Crystal record: ScMg4 (I4/m)

This crystal was built from ScAg4 (I4/m) by replacing Ag by Mg.

Method
VASP relaxed the cell in PBEsol, with PBE PAW potentials (Mg, Sc_sv), a 450 eV cutoff, Gaussian smearing of 0.1 eV. A copy was also relaxed with the machine-learned potential PET-OMAD-S and LDA (GPAW).

Computing times, on virtual CPUs of a shared Intel Xeon server
Method | k-points | One run
PBEsol (VASP) | 11×11×11 | not given
LDA (GPAW) | 11×11×11 | 3.6 min on 6 CPUs
PET-OMAD-S | n/a | under 1 s on 1 CPU
One run is the wall time to compute the 5-atom cell from scratch, at fixed geometry with those k-points, plus any analysis of its bands, orbitals and charges, which differs between methods.

The density of states is a broadened average over interpolated bands, and can be 20% or more from the value at the Fermi level itself.

Structure
The crystal is tetragonal (I4/m). Its primitive cell in POSCAR format:
ScMg4
1.0
-3.4645 3.4645 2.3569
3.4645 -3.4645 2.3569
3.4645 3.4645 -2.3569
Sc Mg
1 4
Direct
0 0 0
0.7985 0.5894 0.3879
0.4106 0.7985 0.2091
0.5894 0.2015 0.7909
0.2015 0.4106 0.6121

Properties
Property | Method and value
Formation energy (eV/atom) | PBEsol gives 0.027, LDA gives 0.027
Volume per atom (Å³) | PBEsol gives 22.63, PET-OMAD-S gives 22.62, LDA gives 21.69
Density of states at E_F (states/eV per atom) | PBEsol gives 0.79, LDA gives 0.77
Highest phonon at Γ (cm⁻¹) | PBEsol gives 260, PET-OMAD-S gives 253

It has no band gap in PBEsol, and the states at the Fermi level are mainly Sc d.

Stability
At 0 K, PBEsol finds almost no stiffness against one strain. In PBEsol it is unstable against its elements.